Computed properties of Ca2SrI6 (P-62m)

Ca2SrI6 was built from Ba2SrBr6 (P-62m) by replacing Ba by Ca, then replacing Br by I.

HSE06: hybrid DFT (our DFT code), gave the structure
r2SCAN: meta-GGA DFT (our DFT code), relaxed for itself
r2SCAN+SOC: meta-GGA DFT (our DFT code), relaxed for itself

Computing times, on virtual CPUs of a shared AMD EPYC server
Method | k-points | One run
HSE06 (our DFT code) | 4×4×6 | 56 s on 6 CPUs
r2SCAN (our DFT code) | 4×4×6 | 72 s on 1 CPU
r2SCAN+SOC (our DFT code) | 4×4×6 | 69 s on 2 CPUs
Hartree-Fock (VASP) | 2×2×4 | not given
HSE06+BSE (VASP) | 3×3×5 | not given
One run is the wall time to compute the 9-atom cell from scratch, at fixed geometry with those k-points, plus any analysis of its bands, orbitals and charges, which differs between methods. Semilocal runs correct the energies, forces and stresses of Hartree-Fock (VASP) for a coarse k-mesh, and a single run's time leaves them out. The time of a method with +BSE in its name includes its semilocal bands and screening, but not the run whose gap it borrows.

A machine-learned potential finds that this structure, once disturbed, distorts and gains at least 75 meV per atom. The formation energy's elemental references include the I2 molecule.

Hexagonal, P-62m (No. 189), with a = 8.570 Å, c = 5.185 Å
I 3f (0, 0.2655, 0), 3g (0, 0.5966, 1/2)
Sr 1b (0, 0, 1/2)
Ca 2c (1/3, 2/3, 0)

Property | Method and value
Band gap (eV) | HSE06 gives 4.07, r2SCAN gives 3.58, r2SCAN+SOC gives 3.33
Formation energy (eV/atom) | HSE06 gives −1.766, r2SCAN gives −1.906, r2SCAN+SOC gives −1.890
Volume per atom (Å³) | HSE06 gives 36.64, r2SCAN gives 36.81, r2SCAN+SOC gives 36.84
Harmonic-mean electron mass (m_e) | r2SCAN gives 0.598, r2SCAN+SOC gives 0.597
Harmonic-mean hole mass (m_e) | r2SCAN+SOC gives 0.75
Highest TO phonon at Γ (cm⁻¹) | HSE06 gives 143, r2SCAN gives 143

In HSE06 the gap is nearly direct. Hartree-Fock typically makes a semiconductor's gap 5.9 eV too wide. Hartree-Fock in the program VASP disagrees on the band gap, giving 9.44 eV. VdW-DF2 in the program VASP disagrees on the harmonic-mean electron mass, giving 0.342 m_e. Excitons were added by the Bethe-Salpeter equation (HSE06+BSE, in VASP), on PBEsol bands moved rigidly to the gap of HSE06. The equation's k-mesh and limited bands can put its refractive index 5% off, or 10% near the absorption edge. HSE06's gap is often 1 to 3 eV too narrow in a wide-gap crystal, and about 1 eV in a thin film, which puts the excitons too low by as much, and an index up to 15% too high. In HSE06+BSE, the mean refractive index at 589 nm is 2.45.

At 0 K, HSE06 finds it unstable, with imaginary vibration at the zone centre (down to 83i cm⁻¹).